Y2Cu3Si (R-3m)

This crystal was built from Y2Rh3Si (R-3m) by replacing Rh by Cu.

We optimised the atoms and lattice with plane-wave r2SCAN, keeping the symmetry. For comparison we relaxed it with the hybrid HSE06.

Computing times, on virtual CPUs of a shared AMD EPYC server
Method | k-points | One run
r2SCAN | 8×8×8 | 36 s on 1 CPU
r2SCAN+SOC | 8×8×8 | 66 s on 1 CPU
HSE06 | 7×7×7 | 41 s on 4 CPUs
HSE12s | 7×7×7 | 44 s on 4 CPUs
One run is the wall time to compute the 6-atom cell from scratch, at fixed geometry with those k-points, plus any analysis of its bands, orbitals and charges, which differs between methods.

The plasma energy is the unscreened one, from the bands' slopes on the Fermi surface, which was sampled on a fine grid of its own, and not on the k-mesh. It is not the plasmon's energy, which is shifted by transitions between bands. Among metals that have been measured, Drude fits to optical data mostly come within 10% of such values for simple and noble metals. They are up to about 40% lower for transition metals and their compounds, and lower still for strongly correlated ones. The mean over directions is a root mean square. The resistivity is only the part that phonons cause in a perfect, ordered crystal, by the Boltzmann equation with harmonic phonons and no thermal expansion. In tests, half of 74 compounds measured 1.1 to 2 times r2SCAN's value, or 1.2 to 2.1 times PBEsol's, in part from their defects. A quarter measured more, carbides often several times as much, and a few about a third less than was computed. The mean over directions is the inverse of the mean conductivity, and is near a polycrystal's value. HSE06 tends to make a metal's bands too wide and its moments too large, so a GGA is often nearer to measurement.

data_Y2Cu3Si
_symmetry_space_group_name_H-M 'R-3m'
_symmetry_Int_Tables_number 166
_cell_length_a 5.235
_cell_length_b 5.235
_cell_length_c 12.671
_cell_angle_alpha 90
_cell_angle_beta 90
_cell_angle_gamma 120
loop_
_atom_site_label
_atom_site_fract_x
_atom_site_fract_y
_atom_site_fract_z
Si1 0 0 0
Y1 0 0 0.3742
Cu1 0 0.5 0.5

At 0 K, r2SCAN finds no imaginary vibration in a supercell of 48 atoms.

Formation energy (eV/atom): r2SCAN gives −0.350, HSE06 gives −0.331
Volume per atom (Å³): r2SCAN gives 16.71, HSE06 gives 17.14
Resistivity from phonons at 300 K (mean over directions), in μΩ cm: r2SCAN gives 40.2
Drude plasma energy (mean over directions), in eV: r2SCAN gives 4.01

It has no band gap in r2SCAN. It has none in HSE06 or HSE12s either.